Relaxed structures: GaAl2PAs2

One point defect at a time was put into GaAl2PAs2: As-on-Ga antisite; As vacancy (next to 1 Al and 3 Ga). The perfect cell has 24 atoms. Its lattice was held, and the atoms relaxed.

GaAl2PAs2 (P3m1), relaxed in PBE (GPAW):
{"group": "P3m1", "cell": {"a": 4.01, "c": 9.816}, "sites": [["Al", "1a", 0, 0, 0.9932], ["Al", "1b", "1/3", "2/3", 0.674], ["As", "1b", "1/3", "2/3", 0.4214], ["As", "1c", "2/3", "1/3", 0.0791], ["Ga", "1c", "2/3", "1/3", 0.333], ["P", "1a", 0, 0, 0.7494]]}

A neutral As-on-Ga antisite in GaAl2PAs2 (P3m1), 24-atom cell, relaxed in PBEsol (VASP):
{"group": "P3m1", "cell": {"a": 7.927, "c": 9.7}, "sites": [["Al", "1b", "1/3", "2/3", 0.3283], ["Al", "1c", "2/3", "1/3", 0.0018], ["Al", "3d", 0.1681, 0.3362, 0.0094], ["Al", "3d", 0.3353, 0.1676, 0.3221], ["As", "1a", 0, 0, 0.6653], ["As", "1a", 0, 0, 0.9341], ["As", "1b", "1/3", "2/3", 0.5803], ["As", "3d", 0.001, 0.5005, 0.9198], ["As", "3d", 0.3482, 0.1741, 0.575], ["Ga", "3d", 0.0035, 0.5017, 0.6693], ["P", "1c", "2/3", "1/3", 0.2444], ["P", "3d", 0.1676, 0.3352, 0.253]]}

A neutral As-on-Ga antisite in GaAl2PAs2 (P3m1), 24-atom cell, relaxed in PBE (GPAW):
{"group": "P3m1", "cell": {"a": 8.019, "c": 9.816}, "sites": [["Al", "1a", 0, 0, 0.0019], ["Al", "1c", "2/3", "1/3", 0.3297], ["Al", "3d", 0.1656, 0.3313, 0.3206], ["Al", "3d", 0.5011, 0.0023, 0.0108], ["As", "1b", "1/3", "2/3", 0.6671], ["As", "1b", "1/3", "2/3", 0.9406], ["As", "1c", "2/3", "1/3", 0.5804], ["As", "3d", 0.1608, 0.3215, 0.5719], ["As", "3d", 0.3346, 0.1673, 0.9208], ["Ga", "3d", 0.3355, 0.1677, 0.6683], ["P", "1a", 0, 0, 0.2433], ["P", "3d", 0.5015, 0.0031, 0.2534]]}

A neutral As vacancy (next to 1 Al and 3 Ga) in GaAl2PAs2 (P3m1), 24-atom cell, spin-polarized, relaxed in PBEsol (VASP):
23
Lattice="7.9266 0 0 -3.9633 6.8647 0 0 0 9.6999" pbc="T T T"
Al -0.02 0.036 0.094
Al 1.943 3.373 0.127
Al 5.946 3.373 0.113
P 3.949 0.004 2.403
P 1.873 3.336 2.534
P 5.978 3.349 2.519
P 3.937 6.816 2.497
Al 3.931 2.287 3.215
Al -1.977 5.666 3.153
Al 1.935 5.652 3.163
Al -0.053 2.151 3.507
As -2.057 5.731 5.626
As 2.035 5.739 5.627
As 3.959 2.216 5.663
Ga 6.231 1.316 6.2
Ga 1.738 1.286 6.283
Ga 3.946 4.487 6.536
Ga -0.008 4.919 6.589
As 1.928 1.151 8.816
As 5.992 1.166 8.766
As -0.015 4.588 8.982
As 3.943 4.559 9.03
Al 3.97 0.08 9.686
